Magnetic moments of Ca3FeAl2Si3 (P63/mmc)

The starting structure is that of CaAlSi (P63/mmc), with the Al on one of its sites replaced by Fe.

Method
VASP relaxed the atoms and the lattice in PBE, with PBE PAW potentials (Al, Si, Ca_pv, Fe_pv), a 520 eV cutoff, Gaussian smearing of 0.1 eV and 8×8×1 k-points along the computed cell's own vectors. The spins are collinear and spin–orbit coupling is left out, so no moment has an orbital part. An atom's moment is the part within a sphere round it, so the atoms' moments needn't add up to the cell's. In a test, such moments on V to Ni lay typically 0.2 to 0.4 μB from measured ordered moments. In a test, a search of spin orders like the one below ended with antiparallel spins for three in four known antiferromagnets, and with parallel ones for seven in eight ferromagnets.

Computing times, on virtual CPUs of a shared server
Method | k-points | Work | Runs | Total CPU time
PBE (VASP) | 8×8×1 | 1 cell of 18 atoms, relaxed | 5 | 69 min
A total includes any relaxation, mostly from another method's geometry, and further runs for band edges, spin states, other properties or references, whose cells and meshes can differ.

The PBE formation energy is against the pure elements, each relaxed by the same method, and has no fitted corrections. In a test on known compounds, such values lay typically 0.05 eV per atom from measured enthalpies, and over 0.18 in one case of ten. It doesn't show whether the crystal is stable against other compounds.

Structure
The crystal is hexagonal (P63/mmc). Its 18-atom cell in extended XYZ format, in Å:
18
Lattice="4.1353 0 0 -2.0676 3.5813 0 0 0 26.2962" pbc="T T T"
Al 2.068 1.194 23.807
Al 2.068 1.194 15.637
Al 0 2.388 10.659
Al 0 2.388 2.489
Si 2.068 1.194 2.023
Si 2.068 1.194 11.125
Si 2.068 1.194 6.574
Si 0 2.388 19.722
Si 0 2.388 15.171
Si 0 2.388 24.273
Ca 0 0 21.68
Ca 0 0 8.531
Ca 0 0 17.765
Ca 0 0 13.148
Ca 0 0 4.617
Ca 0 0 0
Fe 2.068 1.194 19.722
Fe 0 2.388 6.574

Spin moments in μB, in the same order of atoms:
PBE: −0.01 −0.01 0.01 0.01 0.01 0.01 0.06 −0.06 −0.01 −0.01 −0.04 0.04 −0.04 0.00 0.04 0.00 1.75 −1.75

Results
Property | Method and value
Net spin moment of the 18-atom cell | PBE gives 0.00 μB
Formation energy | PBE gives −0.305 eV/atom
Volume | PBE gives 21.64 Å³ per atom

In PBE the state given has antiparallel spins that cancel, and no gap or one of under 0.1 eV. Its spins started with sizes of 3 μB on Fe. The crystal was first relaxed from a start with parallel spins, and one other pattern of signs was then tried at that geometry. That lay 7 meV per atom of Fe below the first state, so it was relaxed in its turn and is the one given. The first had parallel spins, with a net moment of 2.64 μB for this cell. So small a difference leaves the true order open. The relaxation kept the symmetry of the atoms and their starting spins. Any distortions of under 0.02 Å were then averaged out.